Relaxed structures: GeSb4Te7

Biaxial strain was applied to GeSb4Te7 in the (0001) plane. Positive strain is tensile. Indices refer to the conventional cell of the ordered crystal (P-3m1). The atoms and the rest of the lattice relaxed, so that the only stress is the imposed one.

GeSb4Te7 (P-3m1), -1% biaxial strain in the (0001) plane, relaxed in rVV10:
{"group": "P-3m1", "cell": {"a": 4.334, "c": 24.203}, "sites": [["Ge", "1b", 0, 0, 0.5], ["Sb", "2d", "1/3", "2/3", 0.0841], ["Sb", "2d", "1/3", "2/3", 0.3434], ["Te", "1a", 0, 0, 0], ["Te", "2c", 0, 0, 0.2717], ["Te", "2d", "1/3", "2/3", 0.5715], ["Te", "2d", "1/3", "2/3", 0.8438]]}

GeSb4Te7 (P-3m1), +1% biaxial strain in the (0001) plane, relaxed in rVV10:
{"group": "P-3m1", "cell": {"a": 4.422, "c": 23.685}, "sites": [["Ge", "1b", 0, 0, 0.5], ["Sb", "2d", "1/3", "2/3", 0.0845], ["Sb", "2d", "1/3", "2/3", 0.3426], ["Te", "1a", 0, 0, 0], ["Te", "2c", 0, 0, 0.2708], ["Te", "2d", "1/3", "2/3", 0.572], ["Te", "2d", "1/3", "2/3", 0.8434]]}

GeSb4Te7 (P-3m1), +2% biaxial strain in the (0001) plane, relaxed in rVV10:
{"group": "P-3m1", "cell": {"a": 4.465, "c": 23.434}, "sites": [["Ge", "1b", 0, 0, 0.5], ["Sb", "2d", "1/3", "2/3", 0.0847], ["Sb", "2d", "1/3", "2/3", 0.3422], ["Te", "1a", 0, 0, 0], ["Te", "2c", 0, 0, 0.2704], ["Te", "2d", "1/3", "2/3", 0.5722], ["Te", "2d", "1/3", "2/3", 0.8432]]}

GeSb4Te7 (P-3m1), +2% biaxial strain in the (0001) plane, other dimensions held, relaxed in rVV10:
{"group": "P-3m1", "cell": {"a": 4.465, "c": 23.941}, "sites": [["Ge", "1b", 0, 0, 0.5], ["Sb", "2d", "1/3", "2/3", 0.0839], ["Sb", "2d", "1/3", "2/3", 0.3435], ["Te", "1a", 0, 0, 0], ["Te", "2c", 0, 0, 0.2729], ["Te", "2d", "1/3", "2/3", 0.5716], ["Te", "2d", "1/3", "2/3", 0.8451]]}
